C22H32Te4 (P-1)

C22H32Te4 was modelled from C22H32S4 (P-1) by replacing S by Te.

How was it computed?
The geometry is from r2SCAN+D3(BJ) (our DFT code, 500 eV cutoff) under symmetry constraints. Single-point runs followed with the hybrid HSE06+D3(BJ) (VASP).

Computing times, on virtual CPUs of a shared AMD EPYC server
Method | k-points | One run
r2SCAN+D3(BJ) (our DFT code) | 4×4×2 | 94 s on 2 CPUs
SCAN+rVV10 (VASP) | 4×4×2 | not given
r2SCAN+D3(BJ)-ATM (our DFT code) | 4×4×2 | 49 s on 2 CPUs
DD-PBE0 (VASP) | 2×2×1 | not given
HSE06+D3(BJ) (VASP) | 3×3×2 | not given
One run is the wall time to compute the 58-atom cell from scratch, at fixed geometry with those k-points, plus any analysis of its bands, orbitals and charges, which differs between methods. One run of DD-PBE0 (VASP) leaves out the run for its permittivity. Semilocal runs correct the energies, forces and stresses of HSE06+D3(BJ) (VASP) for a coarse k-mesh, and a single run's time leaves them out.

An atom moved by 0.8 Å as the cell relaxed, so its bonds may not be those that it was built with. The cell's proportions changed by 26% as it relaxed. Spin-orbit coupling is left out of the properties listed below, though the crystal holds Te. The formation energy's elemental references include diamond-cubic C. The HSE06+D3(BJ) k-mesh is coarse, which can put its gap about 0.05 eV off.

Where are the atoms?
The crystal is triclinic (P-1). Its primitive cell in POSCAR format:
C22H32Te4
1.0
5.8855 -0.3121 0.1983
-2.3766 6.5086 -0.2866
-0.3209 -1.0958 15.8618
H C Te
32 22 4
Direct
0.2244 0.7859 0.802
0.7756 0.2141 0.198
0.0457 0.9289 0.8342
0.9543 0.0711 0.1658
0.4111 0.3032 0.7772
0.5889 0.6968 0.2228
0.5798 0.2409 0.6947
0.4202 0.7591 0.3053
0.9029 0.5651 0.7067
0.0971 0.4349 0.2933
0.85 0.8757 0.6994
0.15 0.1243 0.3006
0.6358 0.8326 0.7807
0.3642 0.1674 0.2193
0.0124 0.4173 0.9116
0.9876 0.5827 0.0884
0.7634 0.2573 0.8438
0.2366 0.7427 0.1562
0.0556 0.3921 0.8012
0.9444 0.6079 0.1988
0.7442 0.6015 0.9699
0.2558 0.3985 0.0301
0.638 0.7443 0.9067
0.362 0.2557 0.0933
0.4994 0.4662 0.8971
0.5006 0.5338 0.1029
0.3911 0.0025 0.9355
0.6089 0.9975 0.0645
0.1065 0.8959 0.985
0.8935 0.1041 0.015
0.2731 0.7379 0.9574
0.7269 0.2621 0.0426
0.0946 0.7997 0.8499
0.9054 0.2003 0.1501
0.0774 0.5085 0.5318
0.9226 0.4915 0.4682
0.3909 0.4372 0.6625
0.6091 0.5628 0.3375
0.4823 0.6477 0.6636
0.5177 0.3523 0.3364
0.5268 0.3663 0.7236
0.4732 0.6337 0.2764
0.7572 0.5699 0.7495
0.2428 0.4301 0.2505
0.6926 0.7542 0.7261
0.3074 0.2458 0.2739
0.8609 0.5936 0.84
0.1391 0.4064 0.16
0.9275 0.4043 0.8498
0.0725 0.5957 0.1502
0.6748 0.602 0.9068
0.3252 0.398 0.0932
0.2221 0.8611 0.9367
0.7779 0.1389 0.0633
0.0918 0.2444 0.5842
0.9082 0.7556 0.4158
0.3411 0.8001 0.5858
0.6589 0.1999 0.4142

What does the calculation predict?
Method | Band gap (eV) | Formation energy (eV/atom) | Volume per atom (Å³) | Bulk modulus (GPa)
r2SCAN+D3(BJ) | 0.49 | −0.037 | 10.26 | 10
HSE06+D3(BJ) | 1.05 | n/a | n/a | n/a

In r2SCAN+D3(BJ) the gap is indirect; the valence edge is mainly Te p and C p; the conduction edge is mainly Te p and C p. The hybrid DD-PBE0 in the program VASP disagrees on the band gap, giving 1.93 eV. rVV10 in our DFT code disagrees on the band gap, giving 0.22 eV.

What is known of its stability?
At 0 K, rVV10 in our DFT code finds no imaginary vibration at the zone centre.